Relaxed structures: Ti2InN3

In Ti2InN3, one N atom in 12 (next to 3 In and 3 Ti) was replaced by C, O or S. All runs used one cell of 24 atoms, in which the atoms and the lattice relaxed.

C substituting for N (next to 3 In and 3 Ti) in Ti2InN3 (P-3m1), 1 in 12, relaxed in PBEsol (VASP):
{"group": "P3m1", "cell": {"a": 6.14, "c": 7.698}, "sites": [["C", "1a", 0, 0, 0.6853], ["In", "1b", "1/3", "2/3", 0.5011], ["In", "3d", 0.3311, 0.1656, 0.5021], ["N", "1b", "1/3", "2/3", 0.0003], ["N", "1c", "2/3", "1/3", 0.3144], ["N", "3d", 0.0003, 0.5002, 0.6906], ["N", "3d", 0.1681, 0.3362, 0.308], ["N", "3d", 0.3335, 0.1668, 0.0005], ["Ti", "1a", 0, 0, 0.1495], ["Ti", "1c", "2/3", "1/3", 0.8506], ["Ti", "3d", 0.0008, 0.5004, 0.1489], ["Ti", "3d", 0.1649, 0.3299, 0.8494]]}

O substituting for N (next to 3 In and 3 Ti) in Ti2InN3 (P-3m1), 1 in 12, relaxed in PBEsol (VASP):
{"group": "P3m1", "cell": {"a": 6.149, "c": 7.654}, "sites": [["In", "1b", "1/3", "2/3", 0.4995], ["In", "3d", 0.3376, 0.1688, 0.4959], ["N", "1b", "1/3", "2/3", 0.0036], ["N", "1c", "2/3", "1/3", 0.3099], ["N", "3d", 0.1654, 0.3308, 0.3156], ["N", "3d", 0.3323, 0.1662, 0.9988], ["N", "3d", 0.5004, 0.0008, 0.6856], ["O", "1a", 0, 0, 0.6902], ["Ti", "1a", 0, 0, 0.144], ["Ti", "1c", "2/3", "1/3", 0.8547], ["Ti", "3d", 0.0036, 0.5018, 0.1477], ["Ti", "3d", 0.1735, 0.347, 0.8557]]}

S substituting for N (next to 3 In and 3 Ti) in Ti2InN3 (P-3m1), 1 in 12, relaxed in PBEsol (VASP):
{"group": "P3m1", "cell": {"a": 6.216, "c": 7.822}, "sites": [["In", "1b", "1/3", "2/3", 0.5092], ["In", "3d", 0.3484, 0.1742, 0.4814], ["N", "1b", "1/3", "2/3", 0.0127], ["N", "1c", "2/3", "1/3", 0.3027], ["N", "3d", 0.1675, 0.3349, 0.3111], ["N", "3d", 0.3337, 0.1669, 0.0022], ["N", "3d", 0.5003, 0.0005, 0.6924], ["S", "1a", 0, 0, 0.6861], ["Ti", "1a", 0, 0, 0.144], ["Ti", "1c", "2/3", "1/3", 0.8545], ["Ti", "3d", 0.0082, 0.5041, 0.1471], ["Ti", "3d", 0.1804, 0.3607, 0.8627]]}
